Relaxed structures: HfO2

In HfO2, every Hf atom was replaced by Ti, Zr or W. Each began in the structure of HfO2, and the atoms and the lattice relaxed within its symmetry.

WO2 (P21/c), relaxed in PBEsol:
{"group": "P2_1/c", "cell": {"a": 4.786, "b": 4.504, "c": 5.698, "beta": 105.64}, "sites": [["O", "4e", 0.0559, 0.2136, 0.8849], ["O", "4e", 0.4146, 0.7495, 0.4773], ["W", "4e", 0.3032, 0.0642, 0.2039]]}
